Relaxed structures: CoPtPd2Si4

In CoPtPd2Si4, every Co atom was replaced by V, Ru, W or Ir. Each began in the structure of CoPtPd2Si4, and the atoms and the lattice relaxed within its symmetry.

CoPtPd2Si4 (Pm), relaxed in LAK (VASP):
{"group": "Pm", "cell": {"a": 5.527, "b": 3.448, "c": 6.04, "beta": 90.75}, "sites": [["Co", "1a", 0.0041, 0, 0.8039], ["Pd", "1a", 0.5034, 0, 0.6965], ["Pd", "1b", 0.5027, 0.5, 0.3052], ["Pt", "1b", 0.998, 0.5, 0.1874], ["Si", "1a", 0.1582, 0, 0.442], ["Si", "1a", 0.6934, 0, 0.0645], ["Si", "1b", 0.2965, 0.5, 0.9114], ["Si", "1b", 0.8435, 0.5, 0.5892]]}

CoPtPd2Si4 (Pm), relaxed in BLYP (SIESTA):
{"group": "Pm", "cell": {"a": 5.668, "b": 3.521, "c": 6.146, "beta": 90.48}, "sites": [["Co", "1a", 0.0006, 0, 0.7986], ["Pd", "1a", 0.5024, 0, 0.6986], ["Pd", "1b", 0.5066, 0.5, 0.307], ["Pt", "1b", 0.0017, 0.5, 0.1905], ["Si", "1a", 0.1678, 0, 0.4386], ["Si", "1a", 0.6989, 0, 0.0671], ["Si", "1b", 0.287, 0.5, 0.9044], ["Si", "1b", 0.8349, 0.5, 0.5951]]}

VPtPd2Si4 (Pm), relaxed in BLYP (SIESTA):
{"group": "Pm", "cell": {"a": 5.783, "b": 3.432, "c": 6.444, "beta": 90.52}, "sites": [["Pd", "1a", 0.5015, 0, 0.7004], ["Pd", "1b", 0.501, 0.5, 0.3002], ["Pt", "1b", 0.0003, 0.5, 0.19], ["Si", "1a", 0.1611, 0, 0.4406], ["Si", "1a", 0.6923, 0, 0.0676], ["Si", "1b", 0.3081, 0.5, 0.9273], ["Si", "1b", 0.8285, 0.5, 0.5702], ["V", "1a", 0.0072, 0, 0.8037]]}

RuPtPd2Si4 (Pm), relaxed in BLYP (SIESTA):
{"group": "Pm", "cell": {"a": 5.763, "b": 3.462, "c": 6.376, "beta": 90.42}, "sites": [["Pd", "1a", 0.5005, 0, 0.6942], ["Pd", "1b", 0.5068, 0.5, 0.2999], ["Pt", "1b", 0.005, 0.5, 0.202], ["Ru", "1a", 0.9999, 0, 0.8036], ["Si", "1a", 0.1709, 0, 0.4382], ["Si", "1a", 0.6929, 0, 0.0654], ["Si", "1b", 0.2986, 0.5, 0.9204], ["Si", "1b", 0.8254, 0.5, 0.5764]]}

WPtPd2Si4 (Pm), relaxed in BLYP (SIESTA):
{"group": "Pm", "cell": {"a": 5.852, "b": 3.428, "c": 6.497, "beta": 90.57}, "sites": [["Pd", "1a", 0.5038, 0, 0.6958], ["Pd", "1b", 0.5016, 0.5, 0.2949], ["Pt", "1b", 0.0011, 0.5, 0.2002], ["Si", "1a", 0.1667, 0, 0.4387], ["Si", "1a", 0.691, 0, 0.0673], ["Si", "1b", 0.3058, 0.5, 0.9301], ["Si", "1b", 0.8225, 0.5, 0.5666], ["W", "1a", 0.0075, 0, 0.8064]]}

IrPtPd2Si4 (Pm), relaxed in PBE (VASP):
{"group": "Pm", "cell": {"a": 5.583, "b": 3.53, "c": 6.087, "beta": 90.5}, "sites": [["Ir", "1a", 0.0022, 0, 0.8056], ["Pd", "1a", 0.5032, 0, 0.6905], ["Pd", "1b", 0.501, 0.5, 0.3057], ["Pt", "1b", 0.9994, 0.5, 0.1973], ["Si", "1a", 0.1713, 0, 0.4284], ["Si", "1a", 0.6854, 0, 0.0737], ["Si", "1b", 0.307, 0.5, 0.9165], ["Si", "1b", 0.8305, 0.5, 0.5822]]}

IrPtPd2Si4 (Pm), relaxed in LAK (VASP):
{"group": "Pm", "cell": {"a": 5.617, "b": 3.52, "c": 6.123, "beta": 90.74}, "sites": [["Ir", "1a", 0.0002, 0, 0.8038], ["Pd", "1a", 0.4993, 0, 0.6917], ["Pd", "1b", 0.5052, 0.5, 0.3028], ["Pt", "1b", 0.0019, 0.5, 0.2003], ["Si", "1a", 0.1658, 0, 0.4317], ["Si", "1a", 0.6867, 0, 0.069], ["Si", "1b", 0.3049, 0.5, 0.9204], ["Si", "1b", 0.836, 0.5, 0.5803]]}

IrPtPd2Si4 (Pm), relaxed in BLYP (SIESTA):
{"group": "Pm", "cell": {"a": 5.754, "b": 3.604, "c": 6.221, "beta": 90.56}, "sites": [["Ir", "1a", 0.9969, 0, 0.8026], ["Pd", "1a", 0.4973, 0, 0.6924], ["Pd", "1b", 0.5085, 0.5, 0.303], ["Pt", "1b", 0.0051, 0.5, 0.201], ["Si", "1a", 0.1746, 0, 0.4277], ["Si", "1a", 0.6927, 0, 0.0744], ["Si", "1b", 0.2978, 0.5, 0.914], ["Si", "1b", 0.8271, 0.5, 0.5847]]}

WPtPd2Si4 (Pm), held on the lattice of CoPtPd2Si4, relaxed in PBE (VASP):
{"group": "Pm", "cell": {"a": 5.511, "b": 3.448, "c": 6.007, "beta": 90.52}, "sites": [["Pd", "1a", 0.5133, 0, 0.6881], ["Pd", "1b", 0.4893, 0.5, 0.3054], ["Pt", "1b", 0.9905, 0.5, 0.1922], ["Si", "1a", 0.1618, 0, 0.431], ["Si", "1a", 0.6738, 0, 0.075], ["Si", "1b", 0.3251, 0.5, 0.9205], ["Si", "1b", 0.8301, 0.5, 0.5707], ["W", "1a", 0.0159, 0, 0.8171]]}

WPtPd2Si4 (Pm), held on the lattice of CoPtPd2Si4, relaxed in BLYP (SIESTA):
{"group": "Pm", "cell": {"a": 5.668, "b": 3.521, "c": 6.147, "beta": 90.47}, "sites": [["Pd", "1a", 0.5102, 0, 0.691], ["Pd", "1b", 0.494, 0.5, 0.3014], ["Pt", "1b", 0.9948, 0.5, 0.1952], ["Si", "1a", 0.1631, 0, 0.4319], ["Si", "1a", 0.6821, 0, 0.0754], ["Si", "1b", 0.3154, 0.5, 0.9189], ["Si", "1b", 0.8277, 0.5, 0.5724], ["W", "1a", 0.0127, 0, 0.8138]]}
